Relaxed structures: Sr2PdNi3Sn4

One point defect at a time was put into Sr2PdNi3Sn4: Sn vacancy (site 2 of 3); Sn interstitial. The perfect cell has 30 atoms. Its lattice was held, and the atoms relaxed.

A neutral Sn vacancy (site 2 of 3) in Sr2PdNi3Sn4 (P-4m2), 30-atom cell, relaxed in r2SCAN:
{"group": "C222", "cell": {"a": 6.439, "b": 19.316, "c": 10.28}, "sites": [["Ni", "2a", 0, 0, 0], ["Ni", "4g", 0, 0.339, 0], ["Ni", "4k", 0.25, 0.25, 0.6309], ["Ni", "8l", 0.2354, 0.4118, 0.3802], ["Pd", "2b", 0, 0.5, 0], ["Pd", "4g", 0, 0.1616, 0], ["Sn", "2c", 0, 0.5, 0.5], ["Sn", "4h", 0, 0.1647, 0.5], ["Sn", "4h", 0, 0.3267, 0.5], ["Sn", "4k", 0.25, 0.25, 0.8814], ["Sn", "8l", 0.2497, 0.4192, 0.1331], ["Sr", "4k", 0.25, 0.25, 0.2402], ["Sr", "8l", 0.2469, 0.0828, 0.747]]}

A neutral Sn vacancy (site 2 of 3) in Sr2PdNi3Sn4 (P-4m2), 30-atom cell, relaxed in PBEsol:
{"group": "C222", "cell": {"a": 6.387, "b": 19.161, "c": 10.197}, "sites": [["Ni", "2a", 0, 0, 0], ["Ni", "4g", 0, 0.3394, 0], ["Ni", "4k", 0.25, 0.25, 0.6312], ["Ni", "8l", 0.2388, 0.4129, 0.3813], ["Pd", "2b", 0, 0.5, 0], ["Pd", "4g", 0, 0.1609, 0], ["Sn", "2c", 0, 0.5, 0.5], ["Sn", "4h", 0, 0.165, 0.5], ["Sn", "4h", 0, 0.3275, 0.5], ["Sn", "4k", 0.25, 0.25, 0.8813], ["Sn", "8l", 0.2495, 0.4194, 0.1348], ["Sr", "4k", 0.25, 0.25, 0.2401], ["Sr", "8l", 0.2469, 0.0829, 0.7472]]}

A neutral Sn interstitial in Sr2PdNi3Sn4 (P-4m2), 30-atom cell, relaxed in r2SCAN:
31
Lattice="4.5528 -4.5528 0 9.1057 4.5528 0 0 0 10.2799" pbc="T T T"
Ni 4.516 0.283 0.03
Ni 9.112 4.467 0.033
Pd 11.032 2.246 0.05
Sn 6.78 -0.111 1.208
Sn 11.366 -0.03 1.251
Sn 2.259 -0.054 1.351
Sr 9.104 -2.25 2.407
Sr 8.957 2.2 2.409
Sr 4.514 -2.312 2.557
Ni 6.76 -0.013 3.765
Ni 11.298 -0.006 3.778
Ni 2.211 -0.039 3.862
Sn 6.923 -2.276 4.925
Sn 9.02 0.01 5.043
Sn 4.503 0.085 4.995
Sn 11.183 2.233 4.957
Sn 6.76 2.284 5.012
Sn 9.002 4.424 4.973
Ni 9.111 -2.225 6.33
Ni 9 2.248 6.337
Sn 4.532 -2.322 6.739
Ni 6.943 -2.293 7.462
Sr 11.272 0.048 7.703
Sr 6.662 0.28 7.706
Sr 2.154 -0.295 7.754
Sn 9.027 -2.06 8.885
Sn 8.901 2.311 8.881
Sn 4.41 -2.175 9.521
Pd 6.851 -2.458 10.188
Ni 9.085 0.141 10.242
Pd 6.671 2.213 10.25

A neutral Sn interstitial in Sr2PdNi3Sn4 (P-4m2), 30-atom cell, relaxed in PBEsol:
31
Lattice="4.5163 -4.5163 0 9.0326 4.5163 0 0 0 10.197" pbc="T T T"
Ni 4.486 0.328 0.032
Pd 10.904 2.223 0.046
Ni 9.073 4.454 0.019
Sn 6.726 -0.147 1.191
Sn 11.293 -0.034 1.231
Sn 2.265 -0.077 1.362
Sr 9.039 -2.236 2.386
Sr 8.881 2.175 2.396
Sr 4.488 -2.311 2.541
Ni 6.707 -0.019 3.721
Ni 11.207 -0.017 3.734
Ni 2.198 -0.043 3.84
Sn 6.861 -2.26 4.884
Sn 11.111 2.205 4.915
Sn 8.932 4.391 4.927
Sn 8.948 -0.002 5
Sn 4.472 0.067 4.962
Sn 6.704 2.256 4.967
Ni 9.044 -2.214 6.29
Ni 8.93 2.224 6.269
Sn 4.491 -2.321 6.715
Ni 6.895 -2.275 7.411
Sr 11.171 0.064 7.637
Sr 2.141 -0.299 7.674
Sr 6.584 0.283 7.654
Sn 8.959 -1.989 8.828
Sn 8.809 2.325 8.771
Sn 4.344 -2.113 9.479
Pd 6.779 -2.49 10.083
Ni 9.004 0.192 10.166
Pd 6.627 2.175 10.176
